Relaxed structures: Sc5HfN4

Films of Sc5HfN4 with (100) faces were cut to different thicknesses. Each has the bulk's composition, and bare surfaces. Indices refer to the conventional cell of the ordered crystal (C2/m). The in-plane lattice was held at the bulk's, and all atoms relaxed.

Sc5HfN4 (C2/m), relaxed in PBEsol (Quantum ESPRESSO):
{"group": "C2/m", "cell": {"a": 13.803, "b": 3.181, "c": 6.398, "beta": 103.39}, "sites": [["Hf", "2c", 0, 0, 0.5], ["N", "4i", 0.0002, 0.5, 0.749], ["N", "4i", 0.1671, 0, 0.5866], ["Sc", "2a", 0, 0, 0], ["Sc", "4i", 0.1628, 0.5, 0.8166], ["Sc", "4i", 0.1671, 0.5, 0.349]]}

The (100) surface of Sc5HfN4 (C2/m), 6.7 Å film, relaxed in r2SCAN (VASP):
10
Lattice="3.2106 0 0 0 6.4573 0 0 0 17.4924" pbc="T T F"
N 1.605 4.842 6.497
Sc 0 3.348 6.559
Sc 0 6.335 6.559
Sc 1.605 1.613 8.746
N 0 3.257 8.746
Hf 1.605 4.842 8.746
N 0 6.426 8.746
Sc 0 3.348 10.933
Sc 0 6.335 10.933
N 1.605 4.842 10.995

The (100) surface of Sc5HfN4 (C2/m), 6.7 Å film, relaxed in PBEsol (Quantum ESPRESSO):
10
Lattice="3.1806 0 0 0 6.3981 0 0 0 17.4924" pbc="T T F"
N 1.59 4.797 6.502
Sc 0 3.324 6.583
Sc 0 6.271 6.583
Sc 1.59 1.598 8.746
N 0 3.211 8.746
Hf 1.59 4.797 8.746
N 0 6.384 8.746
Sc 0 3.324 10.91
Sc 0 6.271 10.91
N 1.59 4.797 10.991

The (100) surface of Sc5HfN4 (C2/m), 13.4 Å film, relaxed in r2SCAN (VASP):
20
Lattice="3.2106 0 0 0 6.4573 0 0 0 24.2153" pbc="T T F"
Sc 0 3.351 6.53
N 1.605 4.844 6.48
Sc 0 6.338 6.523
Sc 1.605 1.603 8.687
N 0 3.265 8.704
Hf 1.605 4.849 8.736
N 0 6.431 8.7
Sc 0 3.319 10.925
N 1.605 4.828 10.969
Sc 0 6.365 10.99
N 0 0.011 13.246
Sc 1.605 4.932 13.225
Sc 1.605 1.521 13.291
N 1.605 1.574 15.512
Sc 0 3.236 15.528
N 1.605 4.866 15.515
Hf 0 6.448 15.48
Sc 1.605 1.488 17.685
Sc 1.605 4.959 17.692
N 0 6.453 17.735

The (100) surface of Sc5HfN4 (C2/m), 13.4 Å film, relaxed in PBEsol (Quantum ESPRESSO):
20
Lattice="3.1806 0 0 0 6.3981 0 0 0 24.2153" pbc="T T F"
N 1.59 4.8 6.518
Sc 0 3.324 6.585
Sc 0 6.277 6.578
Sc 1.59 1.589 8.719
N 0 3.217 8.737
N 0 6.391 8.733
Hf 1.59 4.805 8.766
Sc 0 3.289 10.933
N 1.59 4.779 10.995
Sc 0 6.301 10.999
N 0 0.016 13.221
Sc 1.59 4.892 13.217
Sc 1.59 1.506 13.282
Hf 0 6.388 15.449
N 1.59 1.578 15.478
Sc 0 3.206 15.496
N 1.59 4.802 15.482
Sc 1.59 1.471 17.63
Sc 1.59 4.916 17.637
N 0 6.393 17.698

The (100) surface of Sc5HfN4 (C2/m), 20.2 Å film, relaxed in r2SCAN (VASP):
30
Lattice="3.2106 0 0 0 6.4573 0 0 0 30.9382" pbc="T T F"
N 1.605 4.843 6.436
Sc 0 3.352 6.487
Sc 0 6.335 6.482
Sc 1.605 1.603 8.645
N 0 3.262 8.662
Hf 1.605 4.848 8.696
N 0 6.431 8.661
Sc 0 3.321 10.887
N 1.605 4.83 10.937
Sc 0 6.365 10.947
N 0 0.015 13.22
Sc 1.605 4.937 13.191
Sc 1.605 1.519 13.259
N 1.605 1.583 15.468
Sc 0 3.226 15.469
N 1.605 4.869 15.471
Hf 0 6.455 15.469
Sc 1.605 1.516 17.747
Sc 1.605 4.934 17.679
N 0 6.437 17.718
Sc 0 0.087 19.991
N 1.605 1.623 20.001
Sc 0 3.132 20.051
Hf 1.605 1.604 22.242
N 0 0.021 22.277
N 0 3.19 22.276
Sc 1.605 4.849 22.293
Sc 0 0.117 24.456
N 1.605 1.61 24.502
Sc 0 3.1 24.451

The (100) surface of Sc5HfN4 (C2/m), 20.2 Å film, relaxed in PBEsol (Quantum ESPRESSO):
30
Lattice="3.1806 0 0 0 6.3981 0 0 0 30.9382" pbc="T T F"
N 1.59 4.8 6.518
Sc 0 3.324 6.587
Sc 0 6.277 6.581
Sc 1.59 1.59 8.722
N 0 3.215 8.738
N 0 6.392 8.734
Hf 1.59 4.805 8.769
Sc 0 3.291 10.935
N 1.59 4.781 11
Sc 0 6.302 10.994
N 0 0.019 13.228
Sc 1.59 4.895 13.216
Sc 1.59 1.505 13.281
N 1.59 1.588 15.465
Sc 0 3.197 15.469
N 1.59 4.805 15.473
Hf 0 6.396 15.469
Sc 1.59 1.498 17.722
Sc 1.59 4.889 17.657
N 0 6.374 17.71
Sc 0 0.091 19.944
N 1.59 1.612 19.939
Sc 0 3.102 20.003
N 0 0.001 22.204
Hf 1.59 1.589 22.169
N 0 3.178 22.2
Sc 1.59 4.803 22.216
Sc 0 0.116 24.357
N 1.59 1.593 24.42
Sc 0 3.069 24.352
